Mg3Ni4Pd2Sb3 (Imm2)

Mg3Ni4Pd2Sb3 was built from MgPd2Sb (Fm-3m) by replacing 66.7% of the Pd by Ni in an ordered pattern.

Our DFT code relaxed the cell in r2SCAN, with our DFT code's soft PAW datasets, plane waves to 500 eV, Gaussian smearing of 0.1 eV. A copy was also relaxed with the hybrid HSE06 (our DFT code) and PBEsol (our DFT code).

Computing times, on virtual CPUs of a shared AMD EPYC server
Method | k-points | One run
r2SCAN (our DFT code) | 7×7×7 | 3.1 min on 1 CPU
PBEsol (our DFT code) | 7×7×7 | 3 min on 1 CPU
r2SCAN (our DFT code, second run) | 7×7×7 | 2.3 min on 1 CPU
HSE06 (our DFT code) | 7×7×7 | 80 s on 16 CPUs
One run is the wall time to compute the 12-atom cell from scratch, at fixed geometry with those k-points, plus any analysis of its bands, orbitals and charges, which differs between methods.

The properties listed below are for a state with no moment on Ni. HSE06 tends to make a metal's bands too wide and its moments too large, so a GGA is often nearer to measurement. The density of states is a broadened average over interpolated bands, and can be 20% or more from the value at the Fermi level itself.

The crystal is orthorhombic (Imm2). Its primitive cell in extended XYZ format, in Å:
12
Lattice="-3.1162 0 -3.1162 0 -6.2933 0 -3.1179 3.1466 6.2341" pbc="T T T"
Mg 0 -0.008 0
Mg -3.098 0.004 3.098
Mg -3.136 -3.143 0.02
Ni -1.558 -4.583 -1.558
Ni -4.678 1.549 1.562
Ni -1.556 -1.598 1.556
Ni -1.558 -1.696 -1.558
Pd -4.677 -1.541 1.561
Pd -1.557 -4.687 1.557
Sb 0 -3.051 0
Sb -3.201 -3.21 3.201
Sb -3.033 -0.063 -0.083

At 0 K, r2SCAN finds no imaginary vibration at the zone centre. Its r2SCAN energy of mixing from MgPd2Sb and MgNi2Sb in the Fm-3m structure is +26 meV/atom.

Formation energy (eV/atom): r2SCAN gives −0.306, HSE06 gives −0.472, PBEsol gives −0.347
Volume per atom (Å³): r2SCAN gives 15.28, HSE06 gives 15.20, PBEsol gives 15.14
Bulk modulus (GPa): PBEsol gives 120
Density of states within 0.4 eV of E_F (states/eV per atom): r2SCAN gives 0.40, HSE06 gives 0.28, PBEsol gives 0.43

It has no band gap in r2SCAN. It has none in HSE06 either. Local-orbital BLYP in the program SIESTA disagrees on the volume per atom, giving 16.91 Å³.